Relaxed structures: CuBiOTe

One point defect at a time was put into CuBiOTe: Te vacancy; Bi vacancy; Te-on-Bi antisite. The perfect cell has 32 atoms. Its lattice was held, and the atoms relaxed.

A neutral Te vacancy in CuBiOTe (P4/nmm), 32-atom cell, relaxed in PBE (VASP):
{"group": "I4mm", "cell": {"a": 8.121, "c": 19.457}, "sites": [["Bi", "2a", 0, 0, 0.188], ["Bi", "2a", 0, 0, 0.6867], ["Bi", "4b", 0, 0.5, 0.184], ["Bi", "8c", 0.2478, 0.2478, 0.8137], ["Cu", "8d", 0, 0.2176, 0.4906], ["Cu", "8d", 0, 0.2406, 0.002], ["O", "8d", 0, 0.248, 0.2531], ["O", "8d", 0, 0.2487, 0.7517], ["Te", "2a", 0, 0, 0.9093], ["Te", "4b", 0, 0.5, 0.418], ["Te", "8c", 0.2464, 0.2464, 0.5892]]}

A neutral Te-on-Bi antisite in CuBiOTe (P4/nmm), 32-atom cell, relaxed in PBE (VASP):
{"group": "I4mm", "cell": {"a": 8.121, "c": 19.457}, "sites": [["Bi", "2a", 0, 0, 0.1849], ["Bi", "4b", 0, 0.5, 0.1808], ["Bi", "8c", 0.2448, 0.2448, 0.3146], ["Cu", "8d", 0, 0.2421, 0.0005], ["Cu", "8d", 0, 0.2485, 0.5002], ["O", "8d", 0, 0.2375, 0.7478], ["O", "8d", 0, 0.2517, 0.2497], ["Te", "2a", 0, 0, 0.4097], ["Te", "2a", 0, 0, 0.7034], ["Te", "2a", 0, 0, 0.9085], ["Te", "4b", 0, 0.5, 0.4119], ["Te", "8c", 0.2488, 0.2488, 0.5893]]}
